Computed properties of MnPF (Cmmm)

This crystal was derived from TiPF (Cmmm; itself made from TiO2 by substitution) by replacing Ti by Mn.

Our DFT code relaxed the cell in LDA, with our DFT code's soft PAW datasets, plane waves to 420 eV, Gaussian smearing of 0.1 eV. That geometry also served for r2SCAN (our DFT code).

Computing times, on virtual CPUs of a shared Intel Xeon (Granite Rapids) server
Method | k-points | One run
LDA (our DFT code) | 7×7×14 | 2.3 min on 2 CPUs
r2SCAN (our DFT code) | 7×7×14 | 2.3 min on 2 CPUs
One run is the wall time to compute the 6-atom cell from scratch, at fixed geometry with those k-points, plus any analysis of its bands, orbitals and charges, which differs between methods.

The cell's proportions changed by 27% as it relaxed. A machine-learned potential finds that this structure, once disturbed, distorts and gains at least 354 meV per atom. The density of states is a broadened average over interpolated bands, and can be 20% or more from the value at the Fermi level itself. The formation energy's elemental references include antiferromagnetic fcc Mn and orthorhombic P. Bulk MnPF was computed with parallel spins. At its relaxed geometry under LDA, the lower of two antiparallel starts ends within 15 meV per magnetic atom, so the true order is left open.

Formation energy (eV/atom): LDA gives −0.882
Spin moment per atom (μB): LDA gives 0.87, r2SCAN gives 1.03
Volume per atom (Å³): LDA gives 13.24
Density of states at E_F (states/eV per atom): LDA gives 0.54, r2SCAN gives 0.25

It has no band gap in LDA, and the states at the Fermi level are mainly Mn d. In VASP, LDA gives a density of states at E_F of 0.61 states/eV per atom. The machine-learned potential SevenNet-0 has no result, as its cell changes shape by over a third as it relaxes.

The crystal is orthorhombic (Cmmm). Its primitive cell in JSON:
{"lattice_angstrom": [[4.0805, -3.3029, 0.0], [4.0805, 3.3029, 0.0], [0.0, 0.0, 2.9476]], "species": ["F", "F", "P", "P", "Mn", "Mn"], "fractional": [[0.2971, 0.7029, 0.5], [0.7029, 0.2971, 0.5], [0.7924, 0.7924, 0.0], [0.2076, 0.2076, 0.0], [0.5, 0.5, 0.0], [0.0, 0.0, 0.5]]}